Tetragonal FeCo2As2O9 from first principles

The starting structure is that of Zn2VP2O9 (I4cm), with Zn replaced by Co, P replaced by As, and V replaced by Fe.

Method
VASP relaxed the atoms and the lattice in PBE+U, with PBE PAW potentials (O, Fe_pv, Co, As), a 520 eV cutoff, Gaussian smearing of 0.05 eV, U = 5.3 eV on Fe d, U = 3.32 eV on Co d and 4×4×4 k-points along the computed cell's own vectors. r2SCAN was run once at that geometry, with no U, from the same starting spins. The spins are collinear and spin–orbit coupling is left out, so no moment has an orbital part. An atom's moment is the part within a sphere round it, so the atoms' moments needn't add up to the cell's. In a test, such moments on V to Ni lay typically 0.2 to 0.4 μB from measured ordered moments. In a test, a search of spin orders like the one below ended with antiparallel spins for three in four known antiferromagnets, and with parallel ones for seven in eight ferromagnets.

Computing times, on virtual CPUs of a shared Intel Xeon server
Method | k-points | Work | Runs | Total CPU time
PBE+U (VASP) | 4×4×4 | 1 cell of 28 atoms, relaxed | 25 | 70 h
r2SCAN (VASP) | 4×4×4 | 1 cell of 28 atoms, fixed geometry | 1 | 1.7 h
A total includes any relaxation, mostly from another method's geometry, and further runs for band edges, spin states, other properties or references, whose cells and meshes can differ.

A machine-learned potential finds that the relaxed structure, once disturbed, distorts and gains about 29 meV per atom or more. The PBE+U formation energy is against the pure elements, each relaxed by the same method but with no U on Fe or Co. It includes the fitted corrections of Wang et al. (2021) that the Materials Project uses: −0.687 eV for each O, −2.256 eV for each Fe and −1.638 eV for each Co. In a test on known compounds, such values lay typically 0.05 eV per atom from measured enthalpies, and over 0.18 in one case of ten. It doesn't show whether the crystal is stable against other compounds.

Structure
The crystal is tetragonal, I4cm (No. 108), with a = 9.298 Å, c = 9.578 Å. These and the sites are of the conventional cell, and the computed one has 28 atoms.

Element | Site | Position | Spin moment in PBE+U (μB) | Spin moment in r2SCAN (μB)
O | 4a | 0, 0, 0.0577 | −0.12 | −0.35
O | 8c | 0.4004, 0.0996, 0.2607 | 0.08 | 0.10
O | 16d | 0.1221, 0.1783, 0.3417 | 0.01 | 0.00
O | 8c | 0.1482, 0.3518, 0.0453 | 0.04 | 0.06
Fe | 4a | 0, 0, 0.3851 | −3.69 | −3.36
Co | 8c | 0.1161, 0.3839, 0.2414 | 2.75 | 2.73
As | 8c | 0.3045, 0.1955, 0.3841 | 0.01 | 0.01

Results
Property | Method and value
Net spin moment of the 28-atom cell | PBE+U gives 4.00 μB, r2SCAN gives 4.00 μB
Formation energy | PBE+U gives −1.434 eV/atom
Volume | PBE+U gives 14.79 Å³ per atom

In PBE+U the state given has antiparallel spins that don't cancel, and a gap at the computed k-points. Its spins started with sizes of 5 μB on Fe and 4 μB on Co. The crystal was first relaxed from a start with parallel spins, and two other patterns of signs were then tried at that geometry. The lower lay 18 meV per atom of Co or Fe below the first state, so it was relaxed in its turn and is the one given. The first had parallel spins, with a net moment of 20.07 μB for this cell. An order that wasn't tried may lie lower. The relaxation kept the symmetry of the atoms and their starting spins. Any distortions of under 0.02 Å were then averaged out.